Crystal record: Sr4AgAu2Bi (R-3m)

This crystal was derived from Ca4Ag3Bi (R-3m) by replacing 66.7% of the Ag by Au in an ordered pattern, then replacing Ca by Sr.

We optimised the atoms and lattice with plane-wave r2SCAN, keeping the symmetry. For comparison we relaxed it with the hybrid HSE06, PBEsol and the machine-learned potential PET-OMat-S.

Computing times, on virtual CPUs of a shared AMD EPYC server
Method | k-points | One run
r2SCAN | 9×9×9 | 1.9 min on 1 CPU
PBEsol | 9×9×9 | 78 s on 1 CPU
HSE06 | 7×7×7 | 1.8 min on 12 CPUs
PET-OMat-S | n/a | under 1 s on 1 CPU
One run is the wall time to compute the 8-atom cell from scratch, at fixed geometry with those k-points, plus any analysis of its bands, orbitals and charges, which differs between methods.

HSE06 tends to make a metal's bands too wide and its moments too large, so a GGA is often nearer to measurement. The density of states is a broadened average over interpolated bands, and can be 20% or more from the value at the Fermi level itself.

Formation energy (eV/atom): r2SCAN gives −0.735, HSE06 gives −0.666, PBEsol gives −0.633, PET-OMat-S gives −0.666
Volume per atom (Å³): r2SCAN gives 31.22, HSE06 gives 31.78, PBEsol gives 29.28, PET-OMat-S gives 31.36
Bulk modulus (GPa): PET-OMat-S gives 25
Density of states at E_F (states/eV per atom): r2SCAN gives 0.41, HSE06 gives 0.34, PBEsol gives 0.52

It has no band gap in r2SCAN, and the states at the Fermi level are mainly Sr s and Sr d. It has none in HSE06 either.

At 0 K, PET-OMat-S finds no imaginary vibration in a supercell of 32 atoms.

The crystal is trigonal (R-3m). Its primitive cell in fractional coordinates:
a, b, c = 5.389, 5.389, 10.406 Å; α, β, γ = 105.01°, 90°, 60°
Sr 0.1195 0.761 0.6415
Sr 0.8805 0.239 0.3585
Sr 0.375 0.2501 0.8751
Sr 0.625 0.7499 0.1249
Ag 0 0 0
Au 0.2701 0.4599 0.1898
Au 0.7299 0.5401 0.8102
Bi 0.5 0 0.5